Relaxed structures: NiO

The amount of Au in NiO was varied, by putting it in place of one Ni atom in cells of 54, 32 and 16 atoms. In each cell the atoms and the lattice relaxed.

NiO (Fm-3m), spin-polarized, not the ground state, relaxed in WC (SIESTA):
{"group": "Fm-3m", "cell": {"a": 4.146}, "sites": [["Ni", "4a", 0, 0, 0], ["O", "4b", 0, 0, 0.5]]}

Au substituting for Ni in NiO (Fm-3m), 3.7% Au, spin-polarized, not the ground state, relaxed in r2SCAN (our DFT code):
{"group": "Fm-3m", "cell": {"a": 12.63}, "sites": [["Au", "4a", 0, 0, 0], ["Ni", "24e", 0, 0, 0.3365], ["Ni", "32f", 0.1665, 0.1665, 0.3335], ["Ni", "48h", 0, 0.1674, 0.1674], ["O", "4b", 0, 0, 0.5], ["O", "24e", 0, 0, 0.182], ["O", "32f", 0.1665, 0.1665, 0.1665], ["O", "48i", 0, 0.1668, 0.3332]]}

Au substituting for Ni in NiO (Fm-3m), 3.7% Au, spin-polarized, not the ground state, relaxed in PBEsol (our DFT code) (doubtful):
{"group": "Fm-3m", "cell": {"a": 12.44}, "sites": [["Au", "4a", 0, 0, 0], ["Ni", "24e", 0, 0, 0.3382], ["Ni", "32f", 0.1669, 0.1669, 0.3331], ["Ni", "48h", 0, 0.1672, 0.1672], ["O", "4b", 0, 0, 0.5], ["O", "24e", 0, 0, 0.187], ["O", "32f", 0.1669, 0.1669, 0.1669], ["O", "48i", 0, 0.1666, 0.3334]]}

Au substituting for Ni in NiO (Fm-3m), 3.7% Au, spin-polarized, not the ground state, relaxed in r2SCAN+rVV10 (our DFT code):
{"group": "Fm-3m", "cell": {"a": 12.588}, "sites": [["Au", "4a", 0, 0, 0], ["Ni", "24e", 0, 0, 0.3366], ["Ni", "32f", 0.1665, 0.1665, 0.3335], ["Ni", "48h", 0, 0.1673, 0.1673], ["O", "4b", 0, 0, 0.5], ["O", "24e", 0, 0, 0.182], ["O", "32f", 0.1665, 0.1665, 0.1665], ["O", "48i", 0, 0.1668, 0.3332]]}

Au substituting for Ni in NiO (Fm-3m), 6.25% Au, spin-polarized, not the ground state, relaxed in r2SCAN (our DFT code):
{"group": "Im-3m", "cell": {"a": 8.453}, "sites": [["Au", "2a", 0, 0, 0], ["Ni", "6b", 0, 0, 0.5], ["Ni", "24h", 0, 0.2513, 0.2513], ["O", "8c", 0.25, 0.25, 0.25], ["O", "12d", 0, 0.25, 0.5], ["O", "12e", 0, 0, 0.2715]]}

Au substituting for Ni in NiO (Fm-3m), 6.25% Au, spin-polarized, not the ground state, relaxed in PBEsol (our DFT code) (doubtful):
{"group": "Im-3m", "cell": {"a": 8.335}, "sites": [["Au", "2a", 0, 0, 0], ["Ni", "6b", 0, 0, 0.5], ["Ni", "24h", 0, 0.2508, 0.2508], ["O", "8c", 0.25, 0.25, 0.25], ["O", "12d", 0, 0.25, 0.5], ["O", "12e", 0, 0, 0.2786]]}

Au substituting for Ni in NiO (Fm-3m), 6.25% Au, spin-polarized, not the ground state, relaxed in r2SCAN+rVV10 (our DFT code):
{"group": "Im-3m", "cell": {"a": 8.425}, "sites": [["Au", "2a", 0, 0, 0], ["Ni", "6b", 0, 0, 0.5], ["Ni", "24h", 0, 0.2512, 0.2512], ["O", "8c", 0.25, 0.25, 0.25], ["O", "12d", 0, 0.25, 0.5], ["O", "12e", 0, 0, 0.2712]]}

Au substituting for Ni in NiO (Fm-3m), 12.5% Au, spin-polarized, not the ground state, relaxed in r2SCAN (our DFT code):
{"group": "Fm-3m", "cell": {"a": 8.519}, "sites": [["Au", "4a", 0, 0, 0], ["Ni", "4b", 0, 0, 0.5], ["Ni", "24d", 0, 0.25, 0.25], ["O", "8c", 0.25, 0.25, 0.25], ["O", "24e", 0, 0, 0.2706]]}

Au substituting for Ni in NiO (Fm-3m), 12.5% Au, spin-polarized, not the ground state, relaxed in PBEsol (our DFT code):
{"group": "Fm-3m", "cell": {"a": 8.433}, "sites": [["Au", "4a", 0, 0, 0], ["Ni", "4b", 0, 0, 0.5], ["Ni", "24d", 0, 0.25, 0.25], ["O", "8c", 0.25, 0.25, 0.25], ["O", "24e", 0, 0, 0.2761]]}

Au substituting for Ni in NiO (Fm-3m), 12.5% Au, spin-polarized, not the ground state, relaxed in r2SCAN+rVV10 (our DFT code):
{"group": "Fm-3m", "cell": {"a": 8.491}, "sites": [["Au", "4a", 0, 0, 0], ["Ni", "4b", 0, 0, 0.5], ["Ni", "24d", 0, 0.25, 0.25], ["O", "8c", 0.25, 0.25, 0.25], ["O", "24e", 0, 0, 0.2705]]}

Au substituting for Ni in NiO (Fm-3m), 12.5% Au, spin-polarized, not the ground state, relaxed in WC (SIESTA):
{"group": "Fm-3m", "cell": {"a": 8.475}, "sites": [["Au", "4a", 0, 0, 0], ["Ni", "4b", 0, 0, 0.5], ["Ni", "24d", 0, 0.25, 0.25], ["O", "8c", 0.25, 0.25, 0.25], ["O", "24e", 0, 0, 0.2757]]}
